Crystal record: Ti2NbW3N6 (R3)

This crystal was built from Ti2NbMo3N6 (R3; itself made from MoN by substitution) by replacing Mo by W.

The geometry is from r2SCAN (our DFT code, 500 eV cutoff) under symmetry constraints. Values from PBEsol (our DFT code) follow a separate relaxation.

Computing times, on virtual CPUs of a shared AMD EPYC server
Method | k-points | One run
r2SCAN (our DFT code) | 8×8×8 | 2.3 min on 1 CPU
PBEsol (our DFT code) | 8×8×8 | 56 s on 1 CPU
MS-PBEl (VASP) | 8×8×8 | not given
r2SCAN+SOC (our DFT code) | 8×8×8 | 2.9 min on 2 CPUs
HSE06 (our DFT code) | 8×8×8 | 1.7 min on 8 CPUs
One run is the wall time to compute the 12-atom cell from scratch, at fixed geometry with those k-points, plus any analysis of its bands, orbitals and charges, which differs between methods.

The resistivity is only the part that phonons cause in a perfect, ordered crystal, by the Boltzmann equation with harmonic phonons and no thermal expansion. In tests, half of 74 compounds measured 1.1 to 2 times r2SCAN's value, or 1.2 to 2.1 times PBEsol's, in part from their defects. A quarter measured more, carbides often several times as much, and a few about a third less than was computed. Spin-orbit coupling is left out, and can matter with W: in tests with Ta, W, Re, Ir and Pt, leaving it out put the resistivity 4 to 36% low. The mean over directions is the inverse of the mean conductivity, and is near a polycrystal's value.

The crystal is trigonal (R3). Its primitive cell in POSCAR format:
Ti2NbW3N6
1.0
-4.9359 0 0
2.4679 -4.2746 0
2.4679 1.4249 5.6874
N Ti Nb W
6 2 1 3
Direct
0.169 0.9151 0.7469
0.5091 0.4213 0.253
0.8318 0.2538 0.7469
0.1651 0.7439 0.253
0.4931 0.578 0.7469
0.8317 0.0878 0.253
0.6691 0.3345 0.0036
0.9984 0.4992 0.4976
0.0004 0.0002 0.0007
0.6661 0.8331 0.4992
0.3355 0.1678 0.5033
0.3307 0.6654 0.9961

Property | r2SCAN | PBEsol
Formation energy (eV/atom) | −0.931 | −1.015
Volume per atom (Å³) | 10.00 | 9.84
Resistivity from phonons at 300 K (mean over directions), in μΩ cm | 28.6 | 18.7
Bulk modulus (GPa) | n/a | 358

It has no band gap in r2SCAN, and the states at the Fermi level are mainly W d and Ti d. It has none in HSE06 either.

At 0 K, r2SCAN finds no imaginary vibration in a supercell of 96 atoms.